Relaxed structures: InB3N4

In InB3N4, every N atom was replaced by P, As or Sb. Each began in the structure of InB3N4, and the atoms and the lattice relaxed within its symmetry.

InB3N4 (P-43m), relaxed in RPBE+D3 (VASP):
{"group": "P-43m", "cell": {"a": 4.023}, "sites": [["B", "3d", 0, 0, 0.5], ["In", "1b", 0.5, 0.5, 0.5], ["N", "4e", 0.2163, 0.2163, 0.7837]]}

InB3N4 (P-43m), relaxed in r2SCAN+D4 (VASP):
{"group": "P-43m", "cell": {"a": 4.003}, "sites": [["B", "3d", 0, 0, 0.5], ["In", "1b", 0.5, 0.5, 0.5], ["N", "4e", 0.2165, 0.2165, 0.7835]]}

InB3N4 (P-43m), relaxed in vdW-DF-cx (SIESTA):
{"group": "P-43m", "cell": {"a": 4.019}, "sites": [["B", "3d", 0, 0, 0.5], ["In", "1b", 0.5, 0.5, 0.5], ["N", "4e", 0.2161, 0.2161, 0.7839]]}

InB3P4 (P-43m), relaxed in RPBE+D3 (VASP):
{"group": "P-43m", "cell": {"a": 4.917}, "sites": [["B", "3d", 0, 0, 0.5], ["In", "1b", 0.5, 0.5, 0.5], ["P", "4e", 0.2234, 0.2234, 0.7766]]}

InB3As4 (P-43m), relaxed in PBEsol (Quantum ESPRESSO):
{"group": "P-43m", "cell": {"a": 5.138}, "sites": [["As", "4e", 0.2256, 0.2256, 0.7744], ["B", "3d", 0, 0, 0.5], ["In", "1b", 0.5, 0.5, 0.5]]}

InB3As4 (P-43m), relaxed in RPBE+D3 (VASP):
{"group": "P-43m", "cell": {"a": 5.183}, "sites": [["As", "4e", 0.2261, 0.2261, 0.7739], ["B", "3d", 0, 0, 0.5], ["In", "1b", 0.5, 0.5, 0.5]]}

InB3Sb4 (P-43m), relaxed in RPBE+D3 (VASP):
{"group": "P-43m", "cell": {"a": 5.638}, "sites": [["B", "3d", 0, 0, 0.5], ["In", "1b", 0.5, 0.5, 0.5], ["Sb", "4e", 0.2285, 0.2285, 0.7715]]}

InB3Sb4 (P-43m), relaxed in r2SCAN+D4 (VASP):
{"group": "P-43m", "cell": {"a": 5.598}, "sites": [["B", "3d", 0, 0, 0.5], ["In", "1b", 0.5, 0.5, 0.5], ["Sb", "4e", 0.2291, 0.2291, 0.7709]]}

InB3Sb4 (P-43m), relaxed in vdW-DF-cx (SIESTA):
{"group": "P-43m", "cell": {"a": 5.629}, "sites": [["B", "3d", 0, 0, 0.5], ["In", "1b", 0.5, 0.5, 0.5], ["Sb", "4e", 0.2287, 0.2287, 0.7713]]}
